Relaxed structures: Cu3AuS2

A uniaxial stress strained Cu3AuS2 along [0001]. Positive strain is tensile. Indices refer to the conventional cell of the ordered crystal (R32). The atoms and the rest of the lattice relaxed, so that the only stress is the imposed one.

Cu3AuS2 (R32), relaxed in r2SCAN (VASP):
{"group": "R32", "cell": {"a": 6.932, "c": 8.162}, "sites": [["Au", "3a", 0, 0, 0], ["Cu", "9d", 0, 0.6023, 0], ["S", "6c", 0, 0, 0.2829]]}

Cu3AuS2 (R32), +1.5% uniaxial strain along [0001], relaxed in r2SCAN (VASP):
{"group": "R32", "cell": {"a": 6.911, "c": 8.286}, "sites": [["Au", "3b", 0, 0, 0.5], ["Cu", "9e", 0, 0.6007, 0.5], ["S", "6c", 0, 0, 0.2209]]}

Cu3AuS2 (R32), +1.5% uniaxial strain along [0001], relaxed in PBEsol (VASP):
{"group": "R32", "cell": {"a": 6.875, "c": 8.079}, "sites": [["Au", "3b", 0, 0, 0.5], ["Cu", "9e", 0, 0.608, 0.5], ["S", "6c", 0, 0, 0.2153]]}

Cu3AuS2 (R32), +3% uniaxial strain along [0001], relaxed in r2SCAN (VASP):
{"group": "R32", "cell": {"a": 6.89, "c": 8.408}, "sites": [["Au", "3b", 0, 0, 0.5], ["Cu", "9e", 0, 0.5988, 0.5], ["S", "6c", 0, 0, 0.2247]]}

Cu3AuS2 (R32), +3% uniaxial strain along [0001], relaxed in PBEsol (VASP):
{"group": "R32", "cell": {"a": 6.856, "c": 8.198}, "sites": [["Au", "3b", 0, 0, 0.5], ["Cu", "9e", 0, 0.6066, 0.5], ["S", "6c", 0, 0, 0.2191]]}

Cu3AuS2 (R32), +4.5% uniaxial strain along [0001], relaxed in r2SCAN (VASP):
{"group": "R32", "cell": {"a": 6.867, "c": 8.531}, "sites": [["Au", "3b", 0, 0, 0.5], ["Cu", "9e", 0, 0.5967, 0.5], ["S", "6c", 0, 0, 0.2284]]}

Cu3AuS2 (R32), +4.5% uniaxial strain along [0001], relaxed in PBEsol (VASP):
{"group": "R32", "cell": {"a": 6.835, "c": 8.318}, "sites": [["Au", "3b", 0, 0, 0.5], ["Cu", "9e", 0, 0.605, 0.5], ["S", "6c", 0, 0, 0.2229]]}

Cu3AuS2 (R32), +4.5% uniaxial strain along [0001], other dimensions held, relaxed in r2SCAN (VASP):
{"group": "R32", "cell": {"a": 6.932, "c": 8.531}, "sites": [["Au", "3b", 0, 0, 0.5], ["Cu", "9e", 0, 0.5923, 0.5], ["S", "6c", 0, 0, 0.228]]}

Cu3AuS2 (R32), +4.5% uniaxial strain along [0001], other dimensions held, relaxed in PBEsol (VASP):
{"group": "R32", "cell": {"a": 6.893, "c": 8.318}, "sites": [["Au", "3a", 0, 0, 0], ["Cu", "9d", 0, 0.6021, 0], ["S", "6c", 0, 0, 0.2775]]}
